Relaxed structures: In5PAs4

Films of In5PAs4 with (100) faces were cut to different thicknesses. Each has the bulk's composition, and bare surfaces. Indices refer to the conventional cell of the ordered crystal (Imm2). On the cubic axes of the simpler crystal in which P and As aren't told apart, (100) is of the type {110}. The in-plane lattice was held at the bulk's, and all atoms relaxed.

In5PAs4 (Imm2), relaxed in HSE06 (VASP):
{"group": "Imm2", "cell": {"a": 4.287, "b": 21.438, "c": 6.058}, "sites": [["As", "4d", 0, 0.0986, 0.0005], ["As", "4d", 0, 0.3014, 0.9998], ["In", "2a", 0, 0, 0.2617], ["In", "4d", 0, 0.2002, 0.247], ["In", "4d", 0, 0.403, 0.2471], ["P", "2b", 0, 0.5, 0.9994]]}

The (100) surface of In5PAs4 (Imm2), 4.3 Å film, relaxed in HSE06 (VASP):
20
Lattice="6.0581 0 0 0 21.4395 0 0 0 15.1399" pbc="T T F"
As 3.245 4.251 6.225
As 3.251 8.566 6.165
As 3.251 12.873 6.165
As 3.245 17.189 6.225
P 3.256 0 6.414
In 4.322 6.422 7.222
In 4.344 10.72 7.173
In 4.322 15.018 7.222
In 4.313 2.113 7.301
In 4.313 19.327 7.301
In 1.284 8.607 7.839
In 1.284 12.833 7.839
In 1.293 4.298 7.918
In 1.293 17.141 7.918
In 1.315 0 7.967
P 0.227 10.72 8.725
As 0.216 6.469 8.915
As 0.216 14.971 8.915
As 0.222 2.153 8.975
As 0.222 19.286 8.975

The (100) surface of In5PAs4 (Imm2), 4.3 Å film, relaxed in PBEsol (GPAW):
20
Lattice="6.0294 0 0 0 21.3442 0 0 0 15.1399" pbc="T T F"
As 3.241 8.525 6.144
As 3.241 12.82 6.144
As 3.235 4.229 6.213
As 3.235 17.115 6.213
P 3.244 0 6.413
In 4.297 6.392 7.236
In 4.319 10.672 7.176
In 4.297 14.952 7.236
In 4.288 2.105 7.325
In 4.288 19.239 7.325
In 1.273 8.567 7.815
In 1.273 12.777 7.815
In 1.282 4.28 7.904
In 1.282 17.064 7.904
In 1.304 0 7.964
P 0.229 10.672 8.727
As 0.221 6.443 8.927
As 0.221 14.901 8.927
As 0.226 2.147 8.996
As 0.226 19.197 8.996

The (100) surface of In5PAs4 (Imm2), 4.3 Å film, relaxed in r2SCAN (VASP):
20
Lattice="6.0629 0 0 0 21.4572 0 0 0 15.1399" pbc="T T F"
As 3.251 4.253 6.222
As 3.256 8.57 6.154
As 3.256 12.887 6.154
As 3.251 17.204 6.222
P 3.26 0 6.426
In 4.323 6.427 7.226
In 4.343 10.729 7.167
In 4.323 15.03 7.226
In 4.314 2.117 7.314
In 4.314 19.34 7.314
In 1.283 8.612 7.826
In 1.283 12.846 7.826
In 1.292 4.302 7.914
In 1.292 17.155 7.914
In 1.312 0 7.973
P 0.229 10.729 8.714
As 0.219 6.476 8.918
As 0.219 14.981 8.918
As 0.225 2.158 8.986
As 0.225 19.299 8.986

The (100) surface of In5PAs4 (Imm2), 6.4 Å film, relaxed in HSE06 (VASP):
30
Lattice="6.0581 0 0 0 21.4395 0 0 0 17.2798" pbc="T T F"
As 2.988 4.263 6.23
As 3.011 8.601 6.248
As 3.011 12.839 6.248
As 2.988 17.176 6.23
P 3.025 0 6.345
In 4.311 2.101 6.864
In 4.319 6.422 6.86
In 4.394 10.72 6.896
In 4.319 15.017 6.86
In 4.311 19.338 6.864
In 1.806 0 8.64
As 0.209 2.134 8.64
In 1.779 4.288 8.64
As 0.213 6.449 8.64
In 1.762 8.631 8.64
P 0.215 10.72 8.64
In 1.762 12.808 8.64
As 0.213 14.99 8.64
In 1.779 17.151 8.64
As 0.209 19.306 8.64
In 4.311 2.101 10.415
In 4.319 6.422 10.419
In 4.394 10.72 10.383
In 4.319 15.017 10.419
In 4.311 19.338 10.415
P 3.025 0 10.935
As 2.988 4.263 11.05
As 3.011 8.601 11.032
As 3.011 12.839 11.032
As 2.988 17.176 11.05

The (100) surface of In5PAs4 (Imm2), 6.4 Å film, relaxed in PBEsol (GPAW):
30
Lattice="6.0294 0 0 0 21.3442 0 0 0 17.2798" pbc="T T F"
As 2.964 4.243 6.222
As 2.981 8.563 6.242
As 2.981 12.782 6.242
As 2.964 17.101 6.222
P 3 0 6.336
In 4.286 2.092 6.885
In 4.289 6.395 6.883
In 4.363 10.672 6.916
In 4.289 14.95 6.883
In 4.286 19.252 6.885
In 1.825 0 8.64
As 0.225 2.125 8.64
In 1.799 4.271 8.64
As 0.227 6.424 8.64
In 1.774 8.6 8.64
P 0.222 10.672 8.64
In 1.774 12.745 8.64
As 0.227 14.921 8.64
In 1.799 17.073 8.64
As 0.225 19.219 8.64
In 4.286 2.092 10.395
In 4.289 6.395 10.397
In 4.363 10.672 10.364
In 4.289 14.95 10.397
In 4.286 19.252 10.395
P 3 0 10.944
As 2.981 8.563 11.037
As 2.981 12.782 11.037
As 2.964 4.243 11.058
As 2.964 17.101 11.058

The (100) surface of In5PAs4 (Imm2), 6.4 Å film, relaxed in r2SCAN (VASP):
30
Lattice="6.0629 0 0 0 21.4572 0 0 0 17.2798" pbc="T T F"
As 2.988 4.265 6.224
As 3.012 8.606 6.243
As 3.012 12.852 6.243
As 2.988 17.192 6.224
P 3.024 0 6.34
In 4.312 2.102 6.863
In 4.321 6.425 6.858
In 4.395 10.729 6.891
In 4.321 15.032 6.858
In 4.312 19.355 6.863
In 1.811 0 8.64
As 0.211 2.135 8.64
In 1.787 4.29 8.64
As 0.217 6.454 8.64
In 1.768 8.64 8.64
P 0.216 10.729 8.64
In 1.768 12.818 8.64
As 0.217 15.003 8.64
In 1.787 17.167 8.64
As 0.211 19.322 8.64
In 4.312 2.102 10.417
In 4.321 6.425 10.422
In 4.395 10.729 10.388
In 4.321 15.032 10.422
In 4.312 19.355 10.417
P 3.024 0 10.94
As 3.012 8.606 11.037
As 3.012 12.852 11.037
As 2.988 4.265 11.056
As 2.988 17.192 11.056

The (100) surface of In5PAs4 (Imm2), 8.6 Å film, relaxed in HSE06 (VASP):
40
Lattice="6.0581 0 0 0 21.4395 0 0 0 19.4198" pbc="T T F"
As 3.004 4.25 6.199
As 3.022 8.598 6.195
As 3.022 12.841 6.195
As 3.004 17.19 6.199
P 3.029 0 6.361
In 4.26 2.101 7.01
In 4.248 6.419 6.975
In 4.319 10.72 7.011
In 4.248 15.021 6.975
In 4.26 19.339 7.01
In 1.714 0 8.548
In 1.658 4.287 8.483
In 1.637 8.626 8.456
In 1.637 12.814 8.456
In 1.658 17.152 8.483
As 0.144 2.128 8.744
As 0.139 6.448 8.704
P 0.149 10.72 8.69
As 0.139 14.991 8.704
As 0.144 19.312 8.744
P 3.178 0 10.73
As 3.168 4.271 10.716
As 3.173 8.592 10.676
As 3.173 12.848 10.676
As 3.168 17.168 10.716
In 4.687 6.432 10.937
In 4.743 10.72 10.871
In 4.687 15.007 10.937
In 4.666 2.094 10.964
In 4.666 19.346 10.964
In 1.29 0 12.409
In 1.219 4.301 12.445
In 1.231 8.619 12.41
In 1.231 12.821 12.41
In 1.219 17.139 12.445
P 0 10.72 13.058
As 6.051 2.121 13.225
As 6.033 6.47 13.221
As 6.033 14.97 13.221
As 6.051 19.318 13.225

The (100) surface of In5PAs4 (Imm2), 8.6 Å film, relaxed in PBEsol (GPAW):
40
Lattice="6.0294 0 0 0 21.3442 0 0 0 19.4198" pbc="T T F"
As 2.983 4.229 6.196
As 3 8.56 6.193
As 3 12.784 6.193
As 2.983 17.115 6.196
P 3.003 0 6.362
In 4.231 2.091 7.039
In 4.216 6.389 7.003
In 4.289 10.672 7.037
In 4.216 14.955 7.003
In 4.231 19.253 7.039
In 1.661 4.27 8.486
In 1.638 8.59 8.459
In 1.638 12.754 8.459
In 1.661 17.074 8.486
In 1.717 0 8.559
As 0.146 6.422 8.713
P 0.156 10.672 8.697
As 0.146 14.923 8.713
As 0.152 2.119 8.755
As 0.152 19.225 8.755
P 3.171 0 10.723
As 3.161 4.25 10.707
As 3.167 8.553 10.664
As 3.167 12.791 10.664
As 3.161 17.094 10.707
In 4.676 6.402 10.934
In 4.732 10.672 10.861
In 4.676 14.942 10.934
In 4.653 2.082 10.961
In 4.653 19.262 10.961
In 1.274 0 12.383
In 1.201 4.283 12.416
In 1.217 8.581 12.381
In 1.217 12.763 12.381
In 1.201 17.061 12.416
P 6.018 10.672 13.058
As 6.015 2.112 13.226
As 5.997 6.443 13.224
As 5.997 14.901 13.224
As 6.015 19.232 13.226

The (100) surface of In5PAs4 (Imm2), 8.6 Å film, relaxed in r2SCAN (VASP):
40
Lattice="6.0629 0 0 0 21.4572 0 0 0 19.4198" pbc="T T F"
As 3.003 4.252 6.192
As 3.021 8.604 6.188
As 3.021 12.853 6.188
As 3.003 17.205 6.192
P 3.028 0 6.36
In 4.263 2.103 7.007
In 4.249 6.424 6.969
In 4.321 10.729 7.002
In 4.249 15.034 6.969
In 4.263 19.355 7.007
In 1.663 4.292 8.484
In 1.641 8.634 8.455
In 1.641 12.823 8.455
In 1.663 17.166 8.484
In 1.717 0 8.553
As 0.146 2.13 8.742
As 0.141 6.455 8.699
P 0.15 10.729 8.684
As 0.141 15.003 8.699
As 0.146 19.327 8.742
P 3.181 0 10.736
As 3.172 4.274 10.721
As 3.178 8.598 10.677
As 3.178 12.859 10.677
As 3.172 17.183 10.721
In 4.695 6.437 10.935
In 4.749 10.729 10.866
In 4.695 15.02 10.935
In 4.673 2.095 10.964
In 4.673 19.363 10.964
In 1.29 0 12.418
In 1.231 8.626 12.413
In 1.231 12.831 12.413
In 1.218 4.305 12.451
In 1.218 17.152 12.451
P 6.059 10.729 13.059
As 6.052 2.124 13.232
As 6.034 6.476 13.227
As 6.034 14.981 13.227
As 6.052 19.333 13.232
